Crystal record: ScBiAl2O6 (P42/mcm)

ScBiAl2O6 was derived from LaBiAl2O6 (I-42m; itself made from LaAlO3 by substitution) by rearranging the La and Bi atoms into a pattern of space group P42/mcm, then replacing La by Sc.

Method
PBEsol: plane-wave DFT (VASP), gave the structure
HSE06: hybrid DFT (VASP), at the PBEsol geometry
SevenNet-0+D3(BJ): machine-learned potential, relaxed for itself

Computing times, on virtual CPUs of a shared server
Method | k-points | One run
PBEsol (VASP) | 4×4×3 | 3.7 min on 1 CPU
LAK (VASP) | 4×4×3 | 6 min on 2 CPUs
HSE06 (VASP) | 2×2×2 | 16 min on 2 CPUs
SevenNet-0+D3(BJ) | n/a | under 1 s on 1 CPU
One run is the wall time to compute the 20-atom cell from scratch, at fixed geometry with those k-points, plus any analysis of its bands, orbitals and charges, which differs between methods.

A machine-learned potential finds that this structure, once disturbed, distorts and gains at least 103 meV per atom. Spin-orbit coupling is left out of the properties listed below, though the crystal holds Bi.

Structure
{"space_group": "P42/mcm (No. 132)", "abc_angstrom": [5.213, 5.213, 7.401], "angles": [90, 90, 90], "sites": [["O", "4i", 0.3027, 0.3027, 0], ["O", "4j", 0.1796, 0.8204, 0], ["O", "4e", 0, 0.5, 0.25], ["Al", "4f", 0, 0.5, 0], ["Sc", "2b", 0, 0, 0.25], ["Bi", "2d", 0.5, 0.5, 0.25]]}

Sc has 4 O at 2.28 Å; Al has 6 O at 1.85 to 1.92 Å; Bi has 8 O at 2.35 to 2.61 Å.

Properties
Property | Method and value
Band gap (eV) | PBEsol gives 2.46, HSE06 gives 3.63
Formation energy (eV/atom) | PBEsol gives −2.654, SevenNet-0+D3(BJ) gives −2.678
Volume per atom (Å³) | PBEsol gives 10.06, SevenNet-0+D3(BJ) gives 10.15
Harmonic-mean hole mass (m_e) | PBEsol gives 0.90

In PBEsol the gap is indirect; the valence edge is mainly O p and Bi s; the conduction edge is mainly Sc d.

Stability
At 0 K, SevenNet-0+D3(BJ) finds it unstable, with imaginary vibration at the zone centre (down to 236i cm⁻¹).